Relaxed structures: Au3Cu5

In Au3Cu5, a fraction x of the Au atoms was replaced by Ag. Every composition used one cell of 8 atoms with 3 of these sites, and the atoms and the lattice relaxed.

Au3Cu5 (Cmmm), relaxed in MS1 (VASP):
{"group": "Cmmm", "cell": {"a": 7.461, "b": 7.613, "c": 3.776}, "sites": [["Au", "2b", 0, 0.5, 0], ["Au", "4j", 0, 0.2362, 0.5], ["Cu", "2a", 0, 0, 0], ["Cu", "4e", 0.25, 0.25, 0], ["Cu", "4h", 0.2497, 0.5, 0.5]]}

Au3Cu5 (Cmmm), relaxed in HISS (our DFT code):
{"group": "Cmmm", "cell": {"a": 7.601, "b": 7.771, "c": 3.824}, "sites": [["Au", "2b", 0, 0.5, 0], ["Au", "4j", 0, 0.2367, 0.5], ["Cu", "2a", 0, 0, 0], ["Cu", "4e", 0.25, 0.25, 0], ["Cu", "4h", 0.2497, 0.5, 0.5]]}

AgAu2Cu5 (Cmmm), relaxed in PBEsol (our DFT code):
{"group": "Cmmm", "cell": {"a": 7.419, "b": 7.666, "c": 3.792}, "sites": [["Ag", "2b", 0, 0.5, 0], ["Au", "4j", 0, 0.2388, 0.5], ["Cu", "2a", 0, 0, 0], ["Cu", "4e", 0.25, 0.25, 0], ["Cu", "4h", 0.2486, 0, 0.5]]}

AgAu2Cu5 (Cmmm), relaxed in MS1 (VASP):
{"group": "Cmmm", "cell": {"a": 7.432, "b": 7.639, "c": 3.772}, "sites": [["Ag", "2b", 0, 0.5, 0], ["Au", "4j", 0, 0.2381, 0.5], ["Cu", "2a", 0, 0, 0], ["Cu", "4e", 0.25, 0.25, 0], ["Cu", "4h", 0.2489, 0, 0.5]]}

AgAu2Cu5 (Cmmm), relaxed in HISS (our DFT code):
{"group": "Cmmm", "cell": {"a": 7.605, "b": 7.832, "c": 3.792}, "sites": [["Ag", "2b", 0, 0.5, 0], ["Au", "4j", 0, 0.2383, 0.5], ["Cu", "2a", 0, 0, 0], ["Cu", "4e", 0.25, 0.25, 0], ["Cu", "4h", 0.2478, 0, 0.5]]}

AgAu2Cu5 (Cmmm), relaxed in HSE06 (our DFT code):
{"group": "Cmmm", "cell": {"a": 7.611, "b": 7.838, "c": 3.794}, "sites": [["Ag", "2b", 0, 0.5, 0], ["Au", "4j", 0, 0.2383, 0.5], ["Cu", "2a", 0, 0, 0], ["Cu", "4e", 0.25, 0.25, 0], ["Cu", "4h", 0.2478, 0, 0.5]]}

Ag2AuCu5 (Cmmm), relaxed in PBEsol (our DFT code):
{"group": "Cmmm", "cell": {"a": 7.429, "b": 7.647, "c": 3.79}, "sites": [["Ag", "4j", 0, 0.2373, 0.5], ["Au", "2b", 0, 0.5, 0], ["Cu", "2a", 0, 0, 0], ["Cu", "4e", 0.25, 0.25, 0], ["Cu", "4h", 0.2495, 0, 0.5]]}

Ag3Cu5 (Cmmm), relaxed in PBEsol (our DFT code):
{"group": "Cmmm", "cell": {"a": 7.493, "b": 7.642, "c": 3.746}, "sites": [["Ag", "2b", 0, 0.5, 0], ["Ag", "4j", 0, 0.2403, 0.5], ["Cu", "2a", 0, 0, 0], ["Cu", "4e", 0.25, 0.25, 0], ["Cu", "4h", 0.2464, 0, 0.5]]}

Ag3Cu5 (Cmmm), relaxed in HISS (our DFT code):
{"group": "Cmmm", "cell": {"a": 7.675, "b": 7.808, "c": 3.795}, "sites": [["Ag", "2b", 0, 0.5, 0], ["Ag", "4j", 0, 0.24, 0.5], ["Cu", "2a", 0, 0, 0], ["Cu", "4e", 0.25, 0.25, 0], ["Cu", "4h", 0.2464, 0, 0.5]]}

Ag3Cu5 (Cmmm), relaxed in HSE06 (our DFT code):
{"group": "Cmmm", "cell": {"a": 7.673, "b": 7.817, "c": 3.79}, "sites": [["Ag", "2b", 0, 0.5, 0], ["Ag", "4j", 0, 0.24, 0.5], ["Cu", "2a", 0, 0, 0], ["Cu", "4e", 0.25, 0.25, 0], ["Cu", "4h", 0.2463, 0, 0.5]]}
